Relaxed structures: Y5Rh2Au

One point defect at a time was put into Y5Rh2Au: Au-on-Y antisite (4-fold site); Rh vacancy. The perfect cell has 32 atoms. Its lattice was held, and the atoms relaxed.

Y5Rh2Au (Fmmm), relaxed in r2SCAN:
{"group": "Fmmm", "cell": {"a": 10.704, "b": 10.704, "c": 13.597}, "sites": [["Au", "8f", 0.25, 0.25, 0.25], ["Rh", "8g", 0.1346, 0, 0], ["Rh", "8h", 0, 0.1348, 0.5], ["Y", "8e", 0.25, 0.25, 0], ["Y", "16m", 0, 0.1656, 0.1395], ["Y", "16n", 0.1654, 0, 0.3606]]}

Y5Rh2Au (Fmmm), relaxed in PBEsol:
{"group": "Fmmm", "cell": {"a": 10.609, "b": 10.609, "c": 13.359}, "sites": [["Au", "8f", 0.25, 0.25, 0.25], ["Rh", "8g", 0.1347, 0, 0], ["Rh", "8h", 0, 0.1346, 0.5], ["Y", "8e", 0.25, 0.25, 0], ["Y", "16m", 0, 0.165, 0.1396], ["Y", "16n", 0.1652, 0, 0.3603]]}

A neutral Au-on-Y antisite (4-fold site) in Y5Rh2Au (Fmmm), 32-atom cell, relaxed in r2SCAN:
{"group": "C2/m", "cell": {"a": 10.704, "b": 13.597, "c": 10.704, "beta": 90.0}, "sites": [["Au", "2a", 0, 0, 0], ["Au", "4g", 0, 0.2627, 0], ["Au", "4h", 0, 0.2476, 0.5], ["Rh", "4i", 0.1158, 0, 0.2555], ["Rh", "4i", 0.1185, 0.5, 0.7487], ["Rh", "4i", 0.2444, 0.5, 0.1177], ["Rh", "4i", 0.2497, 0.5, 0.3835], ["Y", "2b", 0, 0.5, 0], ["Y", "2c", 0, 0, 0.5], ["Y", "2d", 0, 0.5, 0.5], ["Y", "8j", 0.0797, 0.1341, 0.7667], ["Y", "8j", 0.0828, 0.3627, 0.2527], ["Y", "8j", 0.2305, 0.1337, 0.0775], ["Y", "8j", 0.2499, 0.138, 0.4148]]}

A neutral Au-on-Y antisite (4-fold site) in Y5Rh2Au (Fmmm), 32-atom cell, relaxed in PBEsol:
{"group": "C2/m", "cell": {"a": 10.609, "b": 13.359, "c": 10.609, "beta": 90.0}, "sites": [["Au", "2a", 0, 0, 0], ["Au", "4g", 0, 0.2615, 0], ["Au", "4h", 0, 0.2475, 0.5], ["Rh", "4i", 0.1157, 0, 0.2547], ["Rh", "4i", 0.118, 0.5, 0.7495], ["Rh", "4i", 0.2453, 0.5, 0.1177], ["Rh", "4i", 0.2498, 0, 0.616], ["Y", "2b", 0, 0.5, 0], ["Y", "2c", 0, 0, 0.5], ["Y", "2d", 0, 0.5, 0.5], ["Y", "8j", 0.0803, 0.1347, 0.7663], ["Y", "8j", 0.084, 0.3622, 0.2527], ["Y", "8j", 0.2312, 0.1341, 0.0783], ["Y", "8j", 0.2497, 0.3615, 0.5862]]}

A neutral Rh vacancy in Y5Rh2Au (Fmmm), 32-atom cell, relaxed in r2SCAN:
{"group": "Cmm2", "cell": {"a": 10.704, "b": 13.597, "c": 10.704}, "sites": [["Au", "4c", 0.25, 0.25, 0.0051], ["Au", "4c", 0.25, 0.25, 0.499], ["Rh", "2a", 0, 0, 0.6158], ["Rh", "2a", 0, 0, 0.8863], ["Rh", "2b", 0, 0.5, 0.3757], ["Rh", "4d", 0.1343, 0.5, 0.756], ["Rh", "4d", 0.1375, 0, 0.2492], ["Y", "4d", 0.2462, 0, 0.9976], ["Y", "4d", 0.2483, 0, 0.4989], ["Y", "4e", 0, 0.1397, 0.416], ["Y", "4e", 0, 0.1404, 0.0864], ["Y", "4e", 0, 0.3566, 0.9094], ["Y", "4e", 0, 0.3621, 0.5834], ["Y", "8f", 0.1653, 0.1403, 0.7486], ["Y", "8f", 0.1666, 0.3601, 0.2527]]}

A neutral Rh vacancy in Y5Rh2Au (Fmmm), 32-atom cell, relaxed in PBEsol:
{"group": "Cmm2", "cell": {"a": 10.609, "b": 13.359, "c": 10.609}, "sites": [["Au", "4c", 0.25, 0.25, 0.0047], ["Au", "4c", 0.25, 0.25, 0.4987], ["Rh", "2a", 0, 0, 0.6162], ["Rh", "2a", 0, 0, 0.886], ["Rh", "2b", 0, 0.5, 0.3757], ["Rh", "4d", 0.1341, 0.5, 0.7553], ["Rh", "4d", 0.1371, 0, 0.2491], ["Y", "4d", 0.2463, 0, 0.9975], ["Y", "4d", 0.2486, 0, 0.4994], ["Y", "4e", 0, 0.1395, 0.4155], ["Y", "4e", 0, 0.1405, 0.0866], ["Y", "4e", 0, 0.3569, 0.9099], ["Y", "4e", 0, 0.3616, 0.5839], ["Y", "8f", 0.1649, 0.1405, 0.7487], ["Y", "8f", 0.166, 0.36, 0.2528]]}
